Relaxed structures: Hg4SSe2Te

In Hg4SSe2Te, one Hg atom in 16 (next to 1 S, 1 Se and 2 Te) was replaced by Al, Zn or In. All runs used one cell of 32 atoms, in which the atoms and the lattice relaxed.

Hg4SSe2Te (P1), relaxed in r2SCAN:
32
Lattice="-5.9635 -2.1972 -7.4675 -7.2992 6.591 0.0095 1.3419 8.7948 -7.4836" pbc="T T T"
Hg -8.569 10.993 -12.906
Se -5.918 6.596 -12.55
Hg -5.121 4.399 -11.214
Hg -5.12 8.795 -11.216
S -9.91 6.593 -10.71
S -2.607 8.794 -10.723
S -9.908 10.989 -10.712
Hg -1.981 6.596 -9.461
Hg -9.281 8.792 -9.45
Hg -9.283 4.396 -9.448
Se -6.653 4.396 -8.968
Se -6.651 8.791 -8.97
Se -6.65 13.187 -8.972
Hg -6.151 2.199 -7.508
Hg -6.149 6.594 -7.509
Hg 1.153 8.795 -7.522
Hg -6.147 10.99 -7.511
Te -3.353 2.199 -7.009
Te -10.654 4.395 -6.998
Te -3.352 6.595 -7.011
Te -3.35 10.991 -7.013
Hg -2.609 4.398 -5.435
Hg -9.91 6.594 -5.424
Hg -2.607 8.794 -5.437
Se -7.258 2.197 -5.068
Se -7.257 6.593 -5.07
Se -7.255 10.988 -5.072
Hg -6.46 4.396 -3.734
Hg -6.458 8.792 -3.736
S -3.948 4.395 -3.241
Hg -3.321 2.197 -1.979
Se -0.691 2.197 -1.499

Hg4SSe2Te (P1), relaxed in PBEsol:
32
Lattice="-5.9117 -2.1759 -7.4121 -7.232 6.5287 0.0059 1.3275 8.7134 -7.427" pbc="T T T"
Hg -8.499 10.891 -12.809
Se -5.87 6.535 -12.458
Hg -5.089 4.359 -11.125
Hg -5.087 8.714 -11.128
S -9.827 6.532 -10.635
S -2.591 8.712 -10.645
S -9.825 10.886 -10.637
Hg -9.2 4.356 -9.393
Hg -1.964 6.536 -9.403
Hg -9.198 8.71 -9.395
Se -6.595 4.355 -8.896
Se -6.593 8.709 -8.898
Se -6.591 13.064 -8.901
Hg 1.153 8.714 -7.46
Hg -6.081 10.888 -7.452
Hg -6.084 2.179 -7.447
Hg -6.082 6.533 -7.449
Te -3.318 2.179 -6.962
Te -10.551 4.353 -6.953
Te -3.316 6.534 -6.964
Te -3.314 10.888 -6.966
Hg -2.591 4.358 -5.392
Hg -9.825 6.532 -5.384
Hg -2.589 8.712 -5.394
Se -7.195 2.176 -5.033
Se -7.193 6.531 -5.036
Se -7.192 10.885 -5.038
Hg -6.413 4.355 -3.703
Hg -6.411 8.709 -3.705
S -3.917 4.353 -3.22
Hg -3.29 2.177 -1.979
Se -0.685 2.176 -1.482

Hg4SSe2Te (P1), relaxed in HISS:
32
Lattice="-5.8815 -2.1964 -7.3685 -7.2083 6.5755 0.0208 1.3387 8.7759 -7.3919" pbc="T T T"
Hg -8.455 10.971 -12.747
Se -5.822 6.579 -12.386
Hg -5.059 4.386 -11.068
Hg -5.056 8.773 -11.069
S -9.777 6.574 -10.566
S -2.563 8.772 -10.588
S -9.774 10.961 -10.567
Hg -9.161 4.378 -9.326
Hg -1.947 6.577 -9.348
Hg -9.158 8.765 -9.326
Se -6.561 4.381 -8.836
Se -6.558 8.768 -8.837
Se -6.555 13.155 -8.837
Hg -6.043 2.186 -7.405
Hg -6.04 6.573 -7.406
Hg 1.174 8.771 -7.428
Hg -6.037 10.96 -7.406
Te -3.289 2.197 -6.914
Te -10.5 4.386 -6.893
Te -3.286 6.584 -6.915
Te -3.283 10.971 -6.916
Hg -2.579 4.393 -5.377
Hg -9.79 6.582 -5.356
Hg -2.576 8.78 -5.378
Se -7.158 2.19 -4.995
Se -7.155 6.577 -4.995
Se -7.152 10.964 -4.996
Hg -6.392 4.384 -3.677
Hg -6.389 8.77 -3.678
S -3.898 4.383 -3.197
Hg -3.282 2.188 -1.956
Se -0.682 2.19 -1.467

Al substituting for Hg (next to 1 S, 1 Se and 2 Te) in Hg4SSe2Te (P1), 1 in 16, relaxed in r2SCAN:
32
Lattice="-5.9405 -2.1944 -7.4603 -7.2785 6.6157 0.0056 1.3157 8.8074 -7.4666" pbc="T T T"
Hg -8.546 11.012 -12.938
Se -5.927 6.63 -12.554
Hg -5.173 4.464 -11.202
Hg -5.101 8.769 -11.146
S -9.944 6.704 -10.731
S -2.592 8.753 -10.672
S -9.933 10.984 -10.745
Hg -9.232 4.538 -9.507
Hg -1.953 6.515 -9.476
Hg -9.252 8.855 -9.424
Se -6.603 13.228 -8.988
Se -6.628 4.404 -8.944
Se -6.633 8.765 -8.913
Hg -6.117 6.572 -7.462
Hg 1.134 8.798 -7.517
Hg -6.257 11.02 -7.526
Hg -6.144 2.262 -7.422
Te -10.588 4.426 -7.042
Te -3.43 11.014 -7.04
Te -3.286 2.331 -6.872
Te -3.27 6.471 -6.906
Hg -2.634 8.838 -5.467
Al -2.606 4.41 -5.384
Hg -9.878 6.597 -5.417
Se -0.196 4.415 -5.092
Se -7.225 2.171 -5.006
Se -7.218 6.627 -5.043
Hg -6.408 4.406 -3.794
Hg -6.538 8.829 -3.683
S -3.772 4.42 -3.439
Hg -3.282 2.157 -1.976
Se -0.677 2.253 -1.424

Al substituting for Hg (next to 1 S, 1 Se and 2 Te) in Hg4SSe2Te (P1), 1 in 16, relaxed in PBEsol:
32
Lattice="-5.8585 -2.1759 -7.4082 -7.1795 6.5801 0.0008 1.2895 8.7562 -7.4149" pbc="T T T"
Hg -8.464 10.959 -12.849
Se -5.847 6.597 -12.461
Hg -5.118 4.44 -11.126
Hg -5.057 8.73 -11.076
S -9.796 10.932 -10.663
S -9.804 6.657 -10.648
S -2.565 8.713 -10.595
Hg -9.121 4.481 -9.472
Hg -1.942 6.497 -9.422
Hg -9.137 8.805 -9.386
Se -6.534 4.383 -8.873
Se -6.513 13.159 -8.906
Se -6.537 8.719 -8.843
Hg 1.124 8.757 -7.456
Hg -6.154 10.958 -7.479
Hg -6.051 2.252 -7.381
Hg -6.031 6.539 -7.415
Te -10.423 4.41 -6.993
Te -3.364 10.947 -6.99
Te -3.219 6.44 -6.862
Te -3.232 2.315 -6.835
Hg -9.762 6.578 -5.384
Hg -2.62 8.779 -5.424
Al -2.57 4.385 -5.341
Se -7.129 2.158 -4.981
Se -0.155 4.389 -5.048
Se -7.12 6.596 -5.013
Hg -6.374 4.383 -3.774
Hg -6.461 8.785 -3.665
S -3.754 4.391 -3.395
Hg -3.249 2.17 -1.999
Se -0.663 2.235 -1.404

Al substituting for Hg (next to 1 S, 1 Se and 2 Te) in Hg4SSe2Te (P1), 1 in 16, relaxed in HSE06:
32
Lattice="-5.9505 -2.2046 -7.4769 -7.2613 6.6032 -0.0051 1.3057 8.7952 -7.4579" pbc="T T T"
Hg -8.569 10.989 -12.945
Se -5.942 6.606 -12.563
Hg -5.206 4.434 -11.213
Hg -5.142 8.754 -11.167
S -9.941 10.968 -10.753
S -9.95 6.67 -10.738
S -2.625 8.742 -10.68
Hg -9.229 4.49 -9.532
Hg -1.958 6.513 -9.486
Hg -9.246 8.829 -9.462
Se -6.604 13.206 -8.97
Se -6.632 4.392 -8.941
Se -6.636 8.751 -8.912
Hg -6.095 6.559 -7.473
Hg 1.154 8.79 -7.498
Hg -6.206 10.992 -7.529
Hg -6.116 2.237 -7.447
Te -10.57 4.415 -7.057
Te -3.403 10.996 -7.03
Te -3.281 2.33 -6.882
Te -3.267 6.461 -6.906
Hg -2.641 8.812 -5.455
Al -2.618 4.403 -5.381
Hg -9.88 6.591 -5.437
Se -0.2 4.406 -5.094
Se -7.22 6.612 -5.063
Se -7.231 2.165 -5.043
Hg -6.449 4.389 -3.806
Hg -6.532 8.803 -3.699
S -3.796 4.409 -3.441
Hg -3.272 2.137 -1.993
Se -0.676 2.245 -1.421

Zn substituting for Hg (next to 1 S, 1 Se and 2 Te) in Hg4SSe2Te (P1), 1 in 16, relaxed in r2SCAN:
32
Lattice="-5.9323 -2.1884 -7.4335 -7.2541 6.5659 0.0037 1.3258 8.7592 -7.4422" pbc="T T T"
Hg -8.531 10.943 -12.855
Se -5.905 6.577 -12.492
Hg -5.139 4.362 -11.183
Hg -5.075 8.745 -11.137
S -9.891 6.606 -10.683
S -9.886 10.921 -10.674
S -2.579 8.737 -10.638
Hg -9.22 4.402 -9.473
Hg -1.989 6.528 -9.389
Hg -9.254 8.747 -9.362
Se -6.597 13.132 -8.964
Se -6.612 4.384 -8.915
Se -6.616 8.729 -8.908
Hg 1.141 8.733 -7.479
Hg -6.203 10.949 -7.465
Hg -6.06 2.214 -7.445
Hg -6.047 6.563 -7.445
Te -10.572 4.382 -7.006
Te -3.385 10.953 -7.01
Te -3.282 2.325 -6.866
Te -3.269 6.429 -6.882
Hg -2.623 8.754 -5.467
Hg -9.879 6.583 -5.427
Zn -2.598 4.382 -5.344
Se -7.395 10.951 -5.069
Se -7.215 2.171 -5.032
Se -7.218 6.573 -5.043
Hg -6.369 4.378 -3.769
Hg -6.473 8.792 -3.734
S -3.824 4.385 -3.367
Hg -3.279 2.219 -1.985
Se -0.668 2.209 -1.453

Zn substituting for Hg (next to 1 S, 1 Se and 2 Te) in Hg4SSe2Te (P1), 1 in 16, relaxed in PBEsol:
32
Lattice="-5.8817 -2.1681 -7.3784 -7.19 6.5054 0.0016 1.3139 8.6806 -7.3874" pbc="T T T"
Hg -8.465 10.844 -12.76
Se -5.858 6.516 -12.403
Hg -5.103 4.324 -11.095
Hg -5.047 8.666 -11.055
S -9.807 6.544 -10.602
S -2.564 8.659 -10.565
S -9.802 10.825 -10.598
Hg -9.143 4.356 -9.412
Hg -1.967 6.475 -9.33
Hg -9.169 8.674 -9.309
Se -6.538 13.014 -8.89
Se -6.557 4.343 -8.847
Se -6.556 8.65 -8.838
Hg -6 2.194 -7.387
Hg -5.988 6.499 -7.389
Hg 1.144 8.663 -7.421
Hg -6.126 10.849 -7.405
Te -10.474 4.344 -6.955
Te -3.343 10.85 -6.962
Te -3.249 2.306 -6.823
Te -3.237 6.37 -6.838
Hg -9.793 6.529 -5.383
Hg -2.607 8.669 -5.416
Zn -2.578 4.342 -5.302
Se -7.155 2.151 -4.999
Se -7.156 6.513 -5.009
Se -7.323 10.851 -5.034
Hg -6.33 4.338 -3.732
Hg -6.422 8.712 -3.703
S -3.803 4.343 -3.338
Hg -3.253 2.195 -1.988
Se -0.664 2.19 -1.441

Zn substituting for Hg (next to 1 S, 1 Se and 2 Te) in Hg4SSe2Te (P1), 1 in 16, relaxed in HSE06:
32
Lattice="-5.9298 -2.1898 -7.4472 -7.2372 6.5556 -0.0031 1.3255 8.7562 -7.4536" pbc="T T T"
Hg -8.526 10.941 -12.881
Se -5.898 6.568 -12.521
Hg -5.15 4.363 -11.195
Hg -5.099 8.739 -11.16
S -9.876 6.586 -10.705
S -2.59 8.732 -10.67
S -9.87 10.913 -10.7
Hg -9.209 4.38 -9.489
Hg -1.981 6.533 -9.412
Hg -9.232 8.736 -9.404
Se -6.583 13.118 -8.962
Se -6.605 4.372 -8.925
Se -6.603 8.721 -8.916
Hg -6.044 2.201 -7.459
Hg -6.033 6.549 -7.463
Hg 1.16 8.739 -7.489
Hg -6.15 10.934 -7.476
Te -10.547 4.38 -7.018
Te -3.35 10.945 -7.021
Te -3.274 2.317 -6.898
Te -3.263 6.435 -6.908
Hg -2.62 8.743 -5.471
Zn -2.593 4.381 -5.353
Hg -9.862 6.587 -5.442
Se -7.206 2.169 -5.052
Se -7.203 6.565 -5.062
Se -7.352 10.938 -5.085
Hg -6.395 4.373 -3.768
Hg -6.468 8.777 -3.737
S -3.84 4.376 -3.365
Hg -3.279 2.204 -2.005
Se -0.672 2.205 -1.454

Zn substituting for Hg (next to 1 S, 1 Se and 2 Te) in Hg4SSe2Te (P1), 1 in 16, relaxed in HISS:
32
Lattice="-5.8595 -2.1831 -7.3466 -7.1716 6.5445 0.0104 1.3176 8.7305 -7.3594" pbc="T T T"
Hg -8.446 10.91 -12.715
Se -5.819 6.55 -12.346
Hg -5.079 4.348 -11.047
Hg -5.031 8.715 -11.012
S -9.765 6.571 -10.551
S -2.549 8.716 -10.521
S -9.761 10.889 -10.539
Hg -9.114 4.367 -9.353
Hg -1.958 6.519 -9.291
Hg -9.14 8.708 -9.266
Se -6.532 4.364 -8.799
Se -6.532 8.707 -8.791
Se -6.515 13.088 -8.838
Hg -5.978 2.192 -7.357
Hg -5.969 6.538 -7.362
Hg 1.158 8.705 -7.395
Hg -6.083 10.913 -7.37
Te -10.435 4.376 -6.906
Te -3.313 10.911 -6.916
Te -3.236 2.313 -6.801
Te -3.227 6.419 -6.812
Hg -9.772 6.581 -5.367
Hg -2.594 8.708 -5.407
Zn -2.569 4.37 -5.299
Se -7.13 2.165 -4.972
Se -7.128 6.555 -4.98
Se -7.279 10.915 -5.001
Hg -6.329 4.363 -3.725
Hg -6.401 8.76 -3.681
S -3.8 4.37 -3.317
Hg -3.251 2.214 -1.97
Se -0.665 2.198 -1.433

In substituting for Hg (next to 1 S, 1 Se and 2 Te) in Hg4SSe2Te (P1), 1 in 16, relaxed in r2SCAN:
32
Lattice="-5.9608 -2.203 -7.4821 -7.318 6.6413 0.0175 1.3345 8.8409 -7.4995" pbc="T T T"
Hg -8.569 11.069 -12.963
Se -5.924 6.647 -12.586
Hg -5.146 4.48 -11.226
Hg -5.123 8.821 -11.215
S -9.941 11.047 -10.76
S -9.945 6.688 -10.737
S -2.604 8.808 -10.73
Hg -9.283 4.513 -9.469
Hg -1.943 6.577 -9.519
Hg -9.273 8.887 -9.48
Se -6.652 4.423 -8.984
Se -6.654 8.825 -8.968
Se -6.641 13.284 -8.991
Hg -6.208 11.061 -7.565
Hg -6.228 2.251 -7.481
Hg -6.216 6.614 -7.513
Hg 1.131 8.852 -7.546
Te -3.35 2.207 -6.998
Te -10.663 4.439 -7.025
Te -3.345 6.633 -7.016
Te -3.398 11.06 -7.035
In -2.615 4.425 -5.453
Hg -9.904 6.6 -5.399
Hg -2.615 8.89 -5.436
Se -7.248 6.644 -5.059
Se -7.324 11.067 -5.085
Se -7.256 2.197 -5.036
Hg -6.476 4.423 -3.758
Hg -6.514 8.838 -3.692
S -3.891 4.427 -3.296
Hg -3.309 2.15 -1.956
Se -0.684 2.241 -1.468

In substituting for Hg (next to 1 S, 1 Se and 2 Te) in Hg4SSe2Te (P1), 1 in 16, relaxed in PBEsol:
32
Lattice="-5.9048 -2.1805 -7.4278 -7.2469 6.583 0.0127 1.3142 8.7602 -7.4416" pbc="T T T"
Hg -8.508 10.97 -12.862
Se -5.872 6.59 -12.493
Hg -5.115 4.437 -11.141
Hg -5.095 8.75 -11.133
S -9.857 6.625 -10.656
S -9.856 10.954 -10.679
S -2.594 8.734 -10.648
Hg -1.934 6.527 -9.456
Hg -9.199 4.463 -9.415
Hg -9.19 8.809 -9.428
Se -6.592 4.385 -8.912
Se -6.594 8.749 -8.9
Se -6.584 13.164 -8.918
Hg -6.14 6.559 -7.459
Hg 1.129 8.77 -7.484
Hg -6.134 10.961 -7.505
Hg -6.146 2.23 -7.429
Te -3.316 2.179 -6.956
Te -10.554 4.403 -6.975
Te -3.314 6.585 -6.971
Te -3.359 10.956 -6.983
In -2.595 4.386 -5.412
Hg -9.817 6.549 -5.358
Hg -2.597 8.806 -5.386
Se -7.193 2.18 -5.009
Se -7.183 6.584 -5.029
Se -7.237 10.967 -5.048
Hg -6.432 4.383 -3.731
Hg -6.464 8.758 -3.669
S -3.875 4.387 -3.259
Hg -3.28 2.146 -1.962
Se -0.677 2.216 -1.452

In substituting for Hg (next to 1 S, 1 Se and 2 Te) in Hg4SSe2Te (P1), 1 in 16, relaxed in HSE06:
32
Lattice="-5.9654 -2.2122 -7.5102 -7.2937 6.6228 0.0073 1.325 8.8222 -7.5029" pbc="T T T"
Hg -8.582 11.028 -12.99
Se -5.933 6.621 -12.617
Hg -5.18 4.451 -11.252
Hg -5.16 8.798 -11.246
S -9.943 6.653 -10.77
S -2.626 8.792 -10.754
S -9.937 11.02 -10.785
Hg -9.262 4.479 -9.509
Hg -1.943 6.568 -9.548
Hg -9.253 8.852 -9.53
Se -6.643 4.406 -8.986
Se -6.644 8.801 -8.974
Se -6.629 13.246 -8.988
Hg -6.165 11.025 -7.572
Hg -6.195 2.222 -7.509
Hg -6.184 6.595 -7.524
Hg 1.148 8.825 -7.535
Te -10.634 4.417 -7.058
Te -3.339 2.207 -7.023
Te -3.333 6.612 -7.032
Te -3.372 11.033 -7.048
In -2.623 4.412 -5.459
Hg -9.905 6.581 -5.433
Hg -2.62 8.859 -5.445
Se -7.253 2.189 -5.077
Se -7.246 6.624 -5.087
Se -7.307 11.039 -5.104
Hg -6.505 4.403 -3.777
Hg -6.516 8.806 -3.711
S -3.901 4.416 -3.312
Hg -3.291 2.138 -1.978
Se -0.676 2.229 -1.457
